Monoclinic TaWC from first principles

The starting structure is that of Ta2C (P-3m1), with 1/2 of the Ta replaced by W in one ordered arrangement.

We optimised the atoms and lattice with plane-wave PBE in GPAW, keeping the symmetry. For comparison we relaxed it with the machine-learned potential MACE-MPA-0.

Computing times, on virtual CPUs of a shared server
Method | k-points | One run
PBE (GPAW) | 11×7×11 | 2.7 min on 8 CPUs
MACE-MPA-0 | n/a | under 1 s on 1 CPU
One run is the wall time to compute the 6-atom cell from scratch, at fixed geometry with those k-points, plus any analysis of its bands, orbitals and charges, which differs between methods.

The density of states is a broadened average over interpolated bands, and can be 20% or more from the value at the Fermi level itself. The formation energy's elemental references include diamond-cubic C.

The crystal is monoclinic (C2/m). Its primitive cell in fractional coordinates:
a, b, c = 3.092, 5.377, 5.696 Å; α, β, γ = 62.05°, 105.75°, 90°
C 0.7501 0.2486 0.5002
C 0.2499 0.7514 0.4998
Ta 0.88 0.7911 0.76
Ta 0.12 0.2089 0.24
W 0.6286 0.7037 0.2571
W 0.3714 0.2963 0.7429

At 0 K, MACE-MPA-0 finds no imaginary vibration in a supercell of 24 atoms.

Property | PBE | MACE-MPA-0
Formation energy (eV/atom) | −0.380 | −0.352
Volume per atom (Å³) | 13.27 | 13.13
Bulk modulus (GPa) | n/a | 302
Density of states at E_F (states/eV per atom) | 0.37 | n/a

It has no band gap in PBE, and the states at the Fermi level are mainly W d and Ta d.